Crystal record: HfTiAs (P-62m)

This crystal was derived from HfTiP (P-62m) by replacing P by As.

Method
VASP relaxed the cell in r2SCAN, with PBE PAW potentials (Ti_sv, As, Hf_pv), a 450 eV cutoff, Gaussian smearing of 0.1 eV. A copy was also relaxed with the machine-learned potential PET-OMAD-S.

Computing times, on virtual CPUs of a shared Intel Xeon server
Method | k-points | One run
r2SCAN (VASP) | 5×5×8 | not given
r2SCAN (GPAW) | 5×5×8 | 6.7 min on 8 CPUs
TASK (VASP) | 5×5×8 | not given
PET-OMAD-S | n/a | under 1 s on 1 CPU
PBEsol+DMFT (w2dynamics) | 10×6×6 | not given
One run is the wall time to compute the 9-atom cell from scratch, at fixed geometry with those k-points, plus any analysis of its bands, orbitals and charges, which differs between methods. DMFT's k-points and times are for primitive cells, which can have fewer atoms, and one run covers its bands and all the iterations of its loop.

The density of states is a broadened average over interpolated bands, and can be 20% or more from the value at the Fermi level itself.

Structure
data_HfTiAs
_symmetry_space_group_name_H-M 'P-62m'
_symmetry_Int_Tables_number 189
_cell_length_a 6.952
_cell_length_b 6.952
_cell_length_c 3.702
_cell_angle_alpha 90
_cell_angle_beta 90
_cell_angle_gamma 120
loop_
_atom_site_label
_atom_site_fract_x
_atom_site_fract_y
_atom_site_fract_z
As1 0 0 0
As2 0.3333 0.6667 0.5
Ti1 0 0.7506 0.5
Hf1 0 0.4088 0

Stability
At 0 K, PET-OMAD-S finds no imaginary vibration in a supercell of 72 atoms.

Properties
Formation energy (eV/atom): r2SCAN gives −0.963, PET-OMAD-S gives −0.944
Volume per atom (Å³): r2SCAN gives 17.22, PET-OMAD-S gives 16.92
Bulk modulus (GPa): PET-OMAD-S gives 125
Density of states at E_F (states/eV per atom): r2SCAN gives 0.94

It has no band gap in r2SCAN, and the states at the Fermi level are mainly Ti d. Dynamical mean-field theory (PBEsol+DMFT in w2dynamics; U = 3.7 eV and J = 0.57 eV on Ti d; a static U of 2 eV on As p) describes the paramagnet at 600 K. Such results depend on U and J, and some true Mott insulators stay metals. The paramagnet is a Fermi liquid. It has a mass enhancement of 1.2 and no large unscreened d moment.